Relaxed structures: Zr3NbPd2

Films of Zr3NbPd2 were cut with (110) or (101) faces. Each has the bulk's composition, and bare surfaces. Indices refer to the conventional cell of the ordered crystal (P4/mmm). On the cubic axes of the simpler crystal in which Nb and Pd aren't told apart, (110) is of the type {110} and (101) is of the type {310}. The in-plane lattice was held at the bulk's, and all atoms relaxed.

Zr3NbPd2 (P4/mmm), relaxed in r2SCAN:
{"group": "P4/mmm", "cell": {"a": 3.398, "c": 9.924}, "sites": [["Nb", "1d", 0.5, 0.5, 0.5], ["Pd", "2h", 0.5, 0.5, 0.1559], ["Zr", "1a", 0, 0, 0], ["Zr", "2g", 0, 0, 0.3315]]}

Zr3NbPd2 (P4/mmm), relaxed in r2SCAN+D3(BJ):
{"group": "P4/mmm", "cell": {"a": 3.382, "c": 9.839}, "sites": [["Nb", "1d", 0.5, 0.5, 0.5], ["Pd", "2h", 0.5, 0.5, 0.1566], ["Zr", "1a", 0, 0, 0], ["Zr", "2g", 0, 0, 0.3314]]}

The (110) surface of Zr3NbPd2 (P4/mmm), 9.5 Å film, relaxed in r2SCAN:
24
Lattice="9.9237 0 0 0 4.8062 0 0 0 20.1455" pbc="T T F"
Zr 0 2.403 6.301
Zr 3.329 2.403 6.415
Zr 6.595 2.403 6.415
Pd 1.568 0 6.675
Pd 8.356 0 6.675
Nb 4.962 0 6.845
Pd 1.518 2.403 8.557
Pd 8.406 2.403 8.557
Nb 4.962 2.403 8.733
Zr 0 0 8.894
Zr 3.175 0 8.973
Zr 6.749 0 8.973
Zr 3.175 2.403 11.173
Zr 6.749 2.403 11.173
Zr 0 2.403 11.251
Nb 4.962 0 11.413
Pd 1.518 0 11.588
Pd 8.406 0 11.588
Nb 4.962 2.403 13.3
Pd 1.568 2.403 13.47
Pd 8.356 2.403 13.47
Zr 3.329 0 13.731
Zr 6.595 0 13.731
Zr 0 0 13.844

The (110) surface of Zr3NbPd2 (P4/mmm), 9.5 Å film, relaxed in PBEsol:
24
Lattice="9.7699 0 0 0 4.7667 0 0 0 20.1455" pbc="T T F"
Zr 0 2.383 6.331
Zr 3.283 2.383 6.443
Zr 6.487 2.383 6.443
Pd 1.538 0 6.695
Pd 8.232 0 6.695
Nb 4.885 0 6.837
Pd 1.5 2.383 8.587
Pd 8.27 2.383 8.587
Nb 4.885 2.383 8.744
Zr 0 0 8.918
Zr 3.148 0 8.978
Zr 6.622 0 8.978
Zr 0 2.383 11.227
Zr 3.148 2.383 11.167
Zr 6.622 2.383 11.167
Nb 4.885 0 11.401
Pd 1.5 0 11.559
Pd 8.27 0 11.559
Nb 4.885 2.383 13.309
Pd 1.538 2.383 13.45
Pd 8.232 2.383 13.45
Zr 3.283 0 13.702
Zr 6.487 0 13.702
Zr 0 0 13.814

The (110) surface of Zr3NbPd2 (P4/mmm), 9.5 Å film, relaxed in r2SCAN+D3(BJ):
24
Lattice="9.8408 0 0 0 4.7819 0 0 0 20.1455" pbc="T T F"
Zr 0 2.391 6.284
Zr 3.301 2.391 6.403
Zr 6.54 2.391 6.403
Pd 1.555 0 6.675
Pd 8.286 0 6.675
Nb 4.92 0 6.843
Pd 1.507 2.391 8.56
Pd 8.334 2.391 8.56
Nb 4.92 2.391 8.731
Zr 0 0 8.906
Zr 3.143 0 8.982
Zr 6.698 0 8.982
Zr 0 2.391 11.24
Zr 3.143 2.391 11.164
Zr 6.698 2.391 11.164
Nb 4.92 0 11.414
Pd 1.507 0 11.585
Pd 8.334 0 11.585
Nb 4.92 2.391 13.302
Pd 1.555 2.391 13.471
Pd 8.286 2.391 13.471
Zr 3.301 0 13.743
Zr 6.54 0 13.743
Zr 0 0 13.861

The (101) surface of Zr3NbPd2 (P4/mmm), 12.7 Å film, relaxed in r2SCAN:
24
Lattice="10.4895 0 0 0 3.3985 0 0 0 24.7306" pbc="T T F"
Zr 6.163 0 6.662
Pd 0.821 1.699 6.73
Zr 9.319 0 7.47
Nb 4.093 1.699 7.516
Zr 2.023 0 8.608
Pd 7.327 1.699 8.688
Pd 10.307 1.699 9.511
Zr 5.195 0 9.71
Nb 3.073 1.699 10.741
Zr 8.374 0 10.764
Zr 0.908 0 11.823
Pd 6.316 1.699 11.783
Zr 4.023 0 12.908
Pd 9.105 1.699 12.948
Zr 7.046 0 13.967
Nb 1.858 1.699 13.99
Zr 10.226 0 15.02
Pd 5.113 1.699 15.219
Pd 8.093 1.699 16.042
Zr 2.908 0 16.123
Nb 0.838 1.699 17.215
Zr 6.101 0 17.261
Pd 4.11 1.699 18.001
Zr 9.257 0 18.069

The (101) surface of Zr3NbPd2 (P4/mmm), 12.7 Å film, relaxed in PBEsol:
24
Lattice="10.335 0 0 0 3.3706 0 0 0 24.7306" pbc="T T F"
Zr 6.092 0 6.698
Pd 0.865 1.685 6.783
Zr 9.2 0 7.488
Nb 4.041 1.685 7.563
Zr 2.006 0 8.66
Pd 7.22 1.685 8.696
Pd 10.171 1.685 9.536
Zr 5.131 0 9.739
Zr 8.251 0 10.77
Nb 3.042 1.685 10.76
Zr 0.892 0 11.821
Pd 6.208 1.685 11.803
Zr 3.966 0 12.91
Pd 8.986 1.685 12.928
Zr 6.942 0 13.961
Nb 1.816 1.685 13.97
Zr 10.063 0 14.991
Pd 5.022 1.685 15.195
Pd 7.973 1.685 16.035
Zr 2.853 0 16.071
Zr 5.993 0 17.242
Nb 0.817 1.685 17.168
Pd 3.993 1.685 17.948
Zr 9.102 0 18.032

The (101) surface of Zr3NbPd2 (P4/mmm), 12.7 Å film, relaxed in r2SCAN+D3(BJ):
24
Lattice="10.4055 0 0 0 3.3813 0 0 0 24.7306" pbc="T T F"
Zr 6.133 0 6.657
Pd 0.84 1.691 6.731
Zr 9.243 0 7.457
Nb 4.067 1.691 7.518
Zr 2.006 0 8.622
Pd 7.276 1.691 8.716
Pd 10.226 1.691 9.519
Zr 5.157 0 9.717
Nb 3.052 1.691 10.747
Zr 8.316 0 10.77
Zr 0.899 0 11.824
Pd 6.259 1.691 11.782
Zr 3.992 0 12.906
Pd 9.038 1.691 12.948
Zr 6.981 0 13.96
Nb 1.84 1.691 13.984
Zr 10.14 0 15.013
Pd 5.071 1.691 15.211
Pd 8.021 1.691 16.015
Zr 2.885 0 16.108
Nb 0.825 1.691 17.212
Zr 6.054 0 17.274
Pd 4.052 1.691 18
Zr 9.164 0 18.074
